Relaxed structures: Mn2B

Superlattices of Mn2B and Mn2C were built with (100) interfaces. Each has n planes of B and then n of C, and n was varied. Each stands free: its atoms and lattice relaxed, so the two kinds of layer share one in-plane lattice. The two pure crystals are given unstrained, in the same structure.

Mn2B (I4/mcm), relaxed in PBEsol (VASP):
{"group": "I4/mcm", "cell": {"a": 5.011, "c": 4.063}, "sites": [["B", "4a", 0, 0, 0.25], ["Mn", "8h", 0.1586, 0.3414, 0]]}

Mn2C (I4/mcm), spin-polarized, relaxed in PBEsol (VASP):
{"group": "I4/mcm", "cell": {"a": 4.727, "c": 4.451}, "sites": [["C", "4a", 0, 0, 0.25], ["Mn", "8h", 0.1757, 0.3243, 0.5]]}
